Triclinic Cu3AgGe2Se2Te4 from first principles

Cu3AgGe2Se2Te4 was modelled from Ag2GeSeTe2 (Cmc21) by replacing 75% of the Ag by Cu in an ordered pattern.

Method
r2SCAN: meta-GGA DFT (our DFT code), gave the structure
HSE06: hybrid DFT (VASP), at the r2SCAN geometry
PBEsol: plane-wave DFT (our DFT code), relaxed for itself

Computing times, on virtual CPUs of a shared AMD EPYC server
Method | k-points | One run
r2SCAN (our DFT code) | 5×5×5 | 5 min on 4 CPUs
PBEsol (our DFT code) | 5×5×5 | 3.2 min on 2 CPUs
HSE06 (VASP) | 3×3×3 | not given
One run is the wall time to compute the 12-atom cell from scratch, at fixed geometry with those k-points, plus any analysis of its bands, orbitals and charges, which differs between methods.

Spin-orbit coupling is left out of the properties listed below, though the crystal holds Te.

Structure
The crystal is triclinic (P1). Its primitive cell in fractional coordinates:
a, b, c = 7.273, 7.265, 6.885 Å; α, β, γ = 89.84°, 89.75°, 59.29°
Ge 0.3486 0.6582 0.5009
Ge 0.6587 0.3399 0.003
Se 0.3512 0.6693 0.1316
Se 0.6721 0.3314 0.6285
Cu 0.3331 0.9806 0.9974
Cu 0.6625 0.0251 0.5061
Cu 0.9866 0.3257 0.5038
Ag 0.0085 0.6702 0.9971
Te 0.3387 0.0011 0.629
Te 0.6373 0.0206 0.1339
Te 0.9998 0.665 0.5985
Te 0.0028 0.3129 0.1306

Stability
At 0 K, r2SCAN finds no imaginary vibration at the zone centre. Its r2SCAN energy of mixing from Ag2GeSeTe2 and Cu2GeSeTe2 in the Cmc21 structure is +4 meV/atom.

Properties
Property | Method and value
Band gap (eV) | r2SCAN gives 0.10, HSE06 gives 0.52, PBEsol gives 0.00
Formation energy (eV/atom) | r2SCAN gives −0.133, PBEsol gives −0.068
Volume per atom (Å³) | r2SCAN gives 26.06, PBEsol gives 25.39
Bulk modulus (GPa) | PBEsol gives 58
Shear modulus (GPa) | PBEsol gives 19
Debye temperature from elasticity (K) | PBEsol gives 201